Relaxed structures: Ga2Al2NP3

In Ga2Al2NP3, one Al atom in 8 (site 1 of 4) was replaced by Si, Cd or Sn. All runs used one cell of 32 atoms, in which the atoms and the lattice relaxed.

Ga2Al2NP3 (Pm), relaxed in r2SCAN:
{"group": "Pm", "cell": {"a": 7.44, "b": 3.689, "c": 10.318, "beta": 90.05}, "sites": [["Al", "1a", 0.2507, 0, 0.2463], ["Al", "1a", 0.2921, 0, 0.781], ["Al", "1a", 0.7412, 0, 0.2066], ["Al", "1b", 0.9996, 0.5, 0.5043], ["Ga", "1a", 0.7238, 0, 0.768], ["Ga", "1b", 0.5041, 0.5, 0.4959], ["Ga", "1b", 0.5233, 0.5, 0.9897], ["Ga", "1b", 0.9686, 0.5, 0.0136], ["N", "1a", 0.5102, 0, 0.8849], ["N", "1b", 0.7368, 0.5, 0.114], ["P", "1a", 0.5112, 0, 0.3624], ["P", "1a", 0.9847, 0, 0.3628], ["P", "1a", 0.9945, 0, 0.883], ["P", "1b", 0.2546, 0.5, 0.1131], ["P", "1b", 0.2611, 0.5, 0.6393], ["P", "1b", 0.7435, 0.5, 0.635]]}

Ga2Al2NP3 (Pm), relaxed in PBEsol:
{"group": "Pm", "cell": {"a": 7.436, "b": 3.682, "c": 10.282, "beta": 90.01}, "sites": [["Al", "1a", 0.2593, 0, 0.2049], ["Al", "1a", 0.7069, 0, 0.7822], ["Al", "1a", 0.7499, 0, 0.2467], ["Al", "1b", 0.9999, 0.5, 0.5046], ["Ga", "1a", 0.2763, 0, 0.7682], ["Ga", "1b", 0.0319, 0.5, 0.0138], ["Ga", "1b", 0.4764, 0.5, 0.9896], ["Ga", "1b", 0.4958, 0.5, 0.4957], ["N", "1a", 0.4886, 0, 0.8863], ["N", "1b", 0.2638, 0.5, 0.1139], ["P", "1a", 0.005, 0, 0.8824], ["P", "1a", 0.0172, 0, 0.3625], ["P", "1a", 0.4883, 0, 0.362], ["P", "1b", 0.2566, 0.5, 0.6351], ["P", "1b", 0.7384, 0.5, 0.6397], ["P", "1b", 0.7458, 0.5, 0.1123]]}

Ga2Al2NP3 (Pm), relaxed in r2SCAN+SOC:
{"group": "Pm", "cell": {"a": 7.439, "b": 3.688, "c": 10.318, "beta": 90.05}, "sites": [["Al", "1a", 0.2507, 0, 0.2463], ["Al", "1a", 0.292, 0, 0.781], ["Al", "1a", 0.7411, 0, 0.2066], ["Al", "1b", 0.9996, 0.5, 0.5043], ["Ga", "1a", 0.7238, 0, 0.768], ["Ga", "1b", 0.5042, 0.5, 0.496], ["Ga", "1b", 0.5233, 0.5, 0.9897], ["Ga", "1b", 0.9686, 0.5, 0.0137], ["N", "1a", 0.5102, 0, 0.8849], ["N", "1b", 0.7368, 0.5, 0.114], ["P", "1a", 0.5112, 0, 0.3624], ["P", "1a", 0.9847, 0, 0.3628], ["P", "1a", 0.9944, 0, 0.883], ["P", "1b", 0.2546, 0.5, 0.1131], ["P", "1b", 0.2611, 0.5, 0.6393], ["P", "1b", 0.7436, 0.5, 0.635]]}

Ga2Al2NP3 (Pm), relaxed in HSE06:
{"group": "Pm", "cell": {"a": 7.438, "b": 3.685, "c": 10.331, "beta": 90.08}, "sites": [["Al", "1a", 0.9998, 0, 0.5044], ["Al", "1b", 0.2503, 0.5, 0.2465], ["Al", "1b", 0.2925, 0.5, 0.7814], ["Al", "1b", 0.741, 0.5, 0.2061], ["Ga", "1a", 0.504, 0, 0.4957], ["Ga", "1a", 0.5233, 0, 0.9896], ["Ga", "1a", 0.9682, 0, 0.0141], ["Ga", "1b", 0.7235, 0.5, 0.7682], ["N", "1a", 0.7366, 0, 0.1136], ["N", "1b", 0.5104, 0.5, 0.8852], ["P", "1a", 0.2546, 0, 0.1133], ["P", "1a", 0.2611, 0, 0.6395], ["P", "1a", 0.7439, 0, 0.6348], ["P", "1b", 0.5114, 0.5, 0.3617], ["P", "1b", 0.9844, 0.5, 0.3628], ["P", "1b", 0.9951, 0.5, 0.883]]}

Si substituting for Al (site 1 of 4) in Ga2Al2NP3 (Pm), 1 in 8, relaxed in r2SCAN:
32
Lattice="0 -7.3564 0 7.4079 0 0.0152 0.0213 3.6782 10.3202" pbc="T T T"
Ga 0.246 -3.703 0.162
Ga 0.246 0.025 0.162
N 1.962 -3.69 1.193
P 5.52 -3.725 1.226
N 1.962 0.011 1.193
P 5.52 0.047 1.226
Al 1.927 -5.517 2.086
Al 1.933 -1.839 2.114
Si 5.544 -5.517 2.54
Al 5.572 -1.839 2.599
P 0.062 -5.517 3.695
P 3.668 -5.517 3.714
P 0.148 -1.839 3.746
P 3.619 -1.839 3.754
Ga 3.71 -3.674 5.136
Ga 3.71 -0.004 5.136
Al 7.407 -3.674 5.217
Al 7.407 -0.004 5.217
P 1.904 -3.71 6.539
P 1.904 0.031 6.539
P 5.499 -3.684 6.617
P 5.499 0.006 6.617
Ga 2.062 -1.839 7.894
Ga 2.051 1.839 7.97
Al 5.259 -1.839 8.07
Al 5.255 1.839 8.09
P 0.056 -1.839 9.094
N 3.64 -1.839 9.125
P 0.026 1.839 9.161
N 3.653 1.839 9.169
Ga 3.538 -3.658 10.167
Ga 3.538 -0.02 10.167

Si substituting for Al (site 1 of 4) in Ga2Al2NP3 (Pm), 1 in 8, relaxed in PBEsol:
32
Lattice="0 -7.3367 0 7.4053 0 0.0105 0.0149 3.6684 10.2815" pbc="T T T"
Ga 0.248 -3.696 0.164
Ga 0.248 0.027 0.164
N 1.967 -3.678 1.184
P 5.518 -3.712 1.207
N 1.967 0.01 1.184
P 5.518 0.044 1.207
Al 1.926 -5.503 2.062
Al 1.935 -1.834 2.082
Si 5.539 -5.503 2.527
Al 5.573 -1.834 2.595
P 0.07 -5.503 3.672
P 3.657 -5.503 3.695
P 0.166 -1.834 3.728
P 3.608 -1.834 3.734
Ga 3.707 -3.665 5.113
Ga 3.707 -0.003 5.113
Al 7.398 -3.666 5.193
Al 7.398 -0.002 5.193
P 1.902 -3.704 6.514
P 1.902 0.036 6.514
P 5.492 -3.675 6.595
P 5.492 0.007 6.595
Ga 2.058 -1.834 7.86
Ga 2.044 1.834 7.947
Al 5.246 -1.834 8.049
Al 5.24 1.834 8.069
P 0.048 -1.834 9.049
N 3.624 -1.834 9.099
P 0.014 1.834 9.123
N 3.638 1.834 9.148
Ga 3.53 -3.647 10.135
Ga 3.53 -0.021 10.135

Si substituting for Al (site 1 of 4) in Ga2Al2NP3 (Pm), 1 in 8, relaxed in r2SCAN+SOC:
32
Lattice="0 -7.3564 0 7.4077 0 0.0153 0.0214 3.6782 10.3193" pbc="T T T"
Ga 0.246 -3.703 0.162
Ga 0.246 0.025 0.162
N 1.962 -3.69 1.193
P 5.52 -3.725 1.226
N 1.962 0.011 1.193
P 5.52 0.047 1.226
Al 1.927 -5.517 2.086
Al 1.934 -1.839 2.113
Si 5.544 -5.517 2.539
Al 5.572 -1.839 2.599
P 0.062 -5.517 3.694
P 3.668 -5.517 3.714
P 0.148 -1.839 3.746
P 3.619 -1.839 3.754
Ga 3.71 -3.674 5.136
Ga 3.71 -0.004 5.136
Al 7.407 -3.674 5.217
Al 7.407 -0.004 5.217
P 1.904 -3.71 6.539
P 1.904 0.032 6.539
P 5.499 -3.684 6.617
P 5.499 0.006 6.617
Ga 2.062 -1.839 7.894
Ga 2.051 1.839 7.969
Al 5.259 -1.839 8.07
Al 5.255 1.839 8.089
P 0.056 -1.839 9.093
N 3.64 -1.839 9.124
P 0.026 1.839 9.16
N 3.653 1.839 9.168
Ga 3.538 -3.658 10.166
Ga 3.538 -0.02 10.166

Si substituting for Al (site 1 of 4) in Ga2Al2NP3 (Pm), 1 in 8, relaxed in HSE06:
32
Lattice="0 -7.348 0 7.4211 0 0.0125 0.0176 3.674 10.3157" pbc="T T T"
Ga 0.249 -3.701 0.17
Ga 0.249 0.027 0.17
N 1.97 -3.685 1.183
P 5.53 -3.723 1.225
N 1.97 0.011 1.183
P 5.53 0.049 1.225
Al 1.932 -5.511 2.072
Al 1.936 -1.837 2.098
Si 5.552 -5.511 2.542
Al 5.584 -1.837 2.599
P 0.069 -5.511 3.686
P 3.668 -5.511 3.703
P 0.154 -1.837 3.743
P 3.622 -1.837 3.742
Ga 3.711 -3.671 5.131
Ga 3.711 -0.003 5.131
Al 7.418 -3.671 5.211
Al 7.418 -0.003 5.211
P 1.903 -3.708 6.536
P 1.903 0.034 6.536
P 5.506 -3.681 6.612
P 5.506 0.007 6.612
Ga 2.063 -1.837 7.895
Ga 2.053 1.837 7.977
Al 5.263 -1.837 8.07
Al 5.258 1.837 8.092
P 0.049 -1.837 9.087
N 3.642 -1.837 9.119
P 0.018 1.837 9.158
N 3.657 1.837 9.169
Ga 3.541 -3.651 10.169
Ga 3.541 -0.023 10.169

Cd substituting for Al (site 1 of 4) in Ga2Al2NP3 (Pm), 1 in 8, relaxed in r2SCAN:
32
Lattice="0 -7.352 0 7.4299 0 0.0151 0.021 3.676 10.4628" pbc="T T T"
Ga 0.227 -3.655 0.129
Ga 0.227 -0.021 0.129
P 5.525 -3.599 1.11
P 5.525 -0.077 1.11
N 1.95 -3.672 1.182
N 1.95 -0.004 1.182
Al 1.946 -5.514 2.134
Al 1.923 -1.838 2.166
Al 5.556 -1.838 2.592
Cd 5.648 -5.514 2.658
P 0.104 -1.838 3.782
P 3.626 -1.838 3.796
P 0.307 -5.514 3.927
P 3.526 -5.514 3.88
Ga 3.68 -3.658 5.217
Ga 3.68 -0.018 5.217
Al 0.032 -3.651 5.297
Al 0.032 -0.025 5.297
P 5.5 -3.67 6.693
P 1.917 -3.638 6.676
P 1.917 -0.038 6.676
P 5.5 -0.006 6.693
Ga 2.067 1.838 7.997
Ga 2.067 -1.838 8.088
Al 5.272 -1.838 8.185
Al 5.27 1.838 8.168
P 0.072 1.838 9.191
N 3.634 1.838 9.221
P 0.046 -1.838 9.256
N 3.66 -1.838 9.275
Ga 3.555 -3.693 10.331
Ga 3.555 0.017 10.331

Cd substituting for Al (site 1 of 4) in Ga2Al2NP3 (Pm), 1 in 8, relaxed in PBEsol:
32
Lattice="0 -7.3261 0 7.4255 0 0.0111 0.0154 3.6631 10.4307" pbc="T T T"
Ga 0.229 -3.641 0.132
Ga 0.229 -0.022 0.132
P 5.525 -3.597 1.104
P 5.525 -0.066 1.104
N 1.953 -3.658 1.174
N 1.953 -0.005 1.174
Al 1.95 -5.495 2.11
Al 1.924 -1.832 2.142
Al 5.552 -1.832 2.588
Cd 5.664 -5.495 2.662
P 3.535 -5.495 3.849
P 0.114 -1.832 3.764
P 3.614 -1.832 3.78
P 0.331 -5.495 3.912
Ga 3.671 -3.649 5.195
Ga 3.671 -0.014 5.195
Al 0.021 -3.638 5.282
Al 0.021 -0.026 5.282
P 5.486 -3.658 6.672
P 1.91 -3.624 6.652
P 1.91 -0.039 6.652
P 5.486 -0.005 6.672
Ga 2.061 1.832 7.972
Ga 2.061 -1.832 8.067
Al 5.255 -1.832 8.168
Al 5.253 1.832 8.154
P 0.035 -1.832 9.221
P 0.06 1.832 9.155
N 3.617 1.832 9.205
N 3.644 -1.832 9.26
Ga 3.546 -3.68 10.297
Ga 3.546 0.017 10.297

Cd substituting for Al (site 1 of 4) in Ga2Al2NP3 (Pm), 1 in 8, relaxed in r2SCAN+SOC:
32
Lattice="0 -7.3534 0 7.4281 0 0.0154 0.0214 3.6767 10.4626" pbc="T T T"
Ga 0.227 -3.656 0.129
Ga 0.227 -0.021 0.129
P 5.523 -3.601 1.112
P 5.523 -0.076 1.112
N 1.95 -3.673 1.182
N 1.95 -0.003 1.182
Al 1.945 -5.515 2.132
Al 1.922 -1.838 2.166
Al 5.555 -1.838 2.59
Cd 5.645 -5.515 2.659
P 0.104 -1.838 3.782
P 3.626 -1.838 3.796
P 0.306 -5.515 3.927
P 3.523 -5.515 3.882
Ga 3.679 -3.658 5.217
Ga 3.679 -0.019 5.217
Al 0.033 -3.651 5.297
Al 0.033 -0.025 5.297
P 5.499 -3.671 6.693
P 1.917 -3.638 6.676
P 1.917 -0.038 6.676
P 5.499 -0.006 6.693
Ga 2.067 1.838 7.998
Ga 2.067 -1.838 8.088
Al 5.271 -1.838 8.185
Al 5.269 1.838 8.168
P 0.072 1.838 9.192
N 3.634 1.838 9.221
P 0.047 -1.838 9.256
N 3.66 -1.838 9.275
Ga 3.555 -3.694 10.331
Ga 3.555 0.017 10.331

Sn substituting for Al (site 1 of 4) in Ga2Al2NP3 (Pm), 1 in 8, relaxed in r2SCAN:
32
Lattice="0 -7.3981 0 7.5015 0 0.0086 0.0121 3.699 10.3586" pbc="T T T"
Ga 0.264 -3.69 0.13
Ga 0.264 -0.009 0.13
P 5.592 -3.615 1.105
P 5.592 -0.084 1.105
N 1.983 -3.698 1.177
N 1.983 -0.001 1.177
Al 1.947 -5.549 2.074
Al 1.945 -1.85 2.125
Sn 5.613 -5.549 2.608
Al 5.633 -1.85 2.591
P 3.665 -1.85 3.749
P 0.256 -5.549 3.832
P 3.515 -5.549 3.839
P 0.129 -1.85 3.757
Ga 3.718 -3.662 5.18
Ga 3.718 -0.037 5.18
Al 0.02 -3.668 5.255
Al 0.02 -0.031 5.255
P 1.926 -3.686 6.601
P 5.556 -3.7 6.625
P 1.926 -0.013 6.601
P 5.556 0.001 6.625
Ga 2.077 -1.85 7.988
Ga 2.085 1.85 7.958
Al 5.319 -1.85 8.1
Al 5.317 1.85 8.098
P 0.05 1.85 9.125
P 0.04 -1.85 9.152
N 3.691 -1.85 9.162
N 3.684 1.85 9.152
Ga 3.563 -3.701 10.193
Ga 3.563 0.002 10.193

Sn substituting for Al (site 1 of 4) in Ga2Al2NP3 (Pm), 1 in 8, relaxed in PBEsol:
32
Lattice="0 -7.3794 0 7.4857 0 0.0062 0.0089 3.6897 10.3306" pbc="T T T"
Ga 0.268 -3.681 0.128
Ga 0.268 -0.009 0.128
P 5.583 -3.597 1.088
P 5.583 -0.092 1.088
N 1.985 -3.687 1.172
N 1.985 -0.002 1.172
Al 1.942 -5.535 2.05
Al 1.946 -1.845 2.099
Sn 5.602 -5.535 2.591
Al 5.626 -1.845 2.592
P 0.147 -1.845 3.743
P 3.651 -1.845 3.735
P 0.261 -5.535 3.818
P 3.503 -5.535 3.827
Al 0.011 -3.657 5.244
Ga 3.714 -3.651 5.164
Al 0.011 -0.032 5.244
Ga 3.714 -0.038 5.164
P 1.92 -3.677 6.581
P 5.54 -3.69 6.617
P 1.92 -0.013 6.581
P 5.54 0 6.617
Ga 2.08 1.845 7.933
Ga 2.07 -1.845 7.966
Al 5.297 -1.845 8.093
Al 5.295 1.845 8.089
P 0.033 -1.845 9.12
P 0.043 1.845 9.091
N 3.662 1.845 9.142
N 3.669 -1.845 9.155
Ga 3.55 -3.693 10.167
Ga 3.55 0.004 10.167

Sn substituting for Al (site 1 of 4) in Ga2Al2NP3 (Pm), 1 in 8, relaxed in r2SCAN+SOC:
32
Lattice="0 -7.3978 0 7.5008 0 0.0086 0.0122 3.6989 10.3581" pbc="T T T"
Ga 0.264 -3.69 0.13
Ga 0.264 -0.009 0.13
P 5.591 -3.615 1.105
P 5.591 -0.084 1.105
N 1.983 -3.698 1.177
N 1.983 -0.001 1.177
Al 1.947 -5.548 2.073
Al 1.945 -1.849 2.125
Sn 5.612 -5.548 2.607
Al 5.632 -1.849 2.591
P 3.665 -1.849 3.749
P 0.256 -5.548 3.831
P 3.515 -5.548 3.839
P 0.129 -1.849 3.757
Ga 3.718 -3.662 5.18
Ga 3.718 -0.037 5.18
Al 0.02 -3.668 5.255
Al 0.02 -0.031 5.255
P 1.926 -3.686 6.6
P 5.556 -3.7 6.625
P 1.926 -0.012 6.6
P 5.556 0.001 6.625
Ga 2.077 -1.849 7.988
Ga 2.085 1.849 7.958
Al 5.319 -1.849 8.1
Al 5.317 1.849 8.098
P 0.05 1.849 9.124
P 0.04 -1.849 9.151
N 3.69 -1.849 9.162
N 3.684 1.849 9.152
Ga 3.563 -3.7 10.193
Ga 3.563 0.002 10.193

Sn substituting for Al (site 1 of 4) in Ga2Al2NP3 (Pm), 1 in 8, relaxed in HSE06:
32
Lattice="0 -7.4 0 7.4897 0 0.0074 0.0104 3.7 10.3821" pbc="T T T"
Ga 0.269 -3.691 0.134
Ga 0.269 -0.009 0.134
P 5.588 -3.615 1.116
P 5.588 -0.085 1.116
N 1.984 -3.699 1.172
N 1.984 -0.001 1.172
Al 1.94 -5.55 2.064
Al 1.945 -1.85 2.113
Sn 5.608 -5.55 2.607
Al 5.629 -1.85 2.604
P 0.25 -5.55 3.841
P 3.513 -5.55 3.838
P 0.137 -1.85 3.768
P 3.656 -1.85 3.752
Ga 3.711 -3.662 5.189
Ga 3.711 -0.038 5.189
Al 0.016 -3.667 5.268
Al 0.016 -0.033 5.268
P 1.919 -3.687 6.616
P 5.545 -3.7 6.644
P 1.919 -0.013 6.616
P 5.545 0 6.644
Ga 2.074 -1.85 8.01
Ga 2.081 1.85 7.978
Al 5.303 -1.85 8.122
Al 5.302 1.85 8.116
P 0.042 1.85 9.147
P 0.033 -1.85 9.175
N 3.682 -1.85 9.188
N 3.675 1.85 9.174
Ga 3.555 -3.704 10.213
Ga 3.555 0.004 10.213
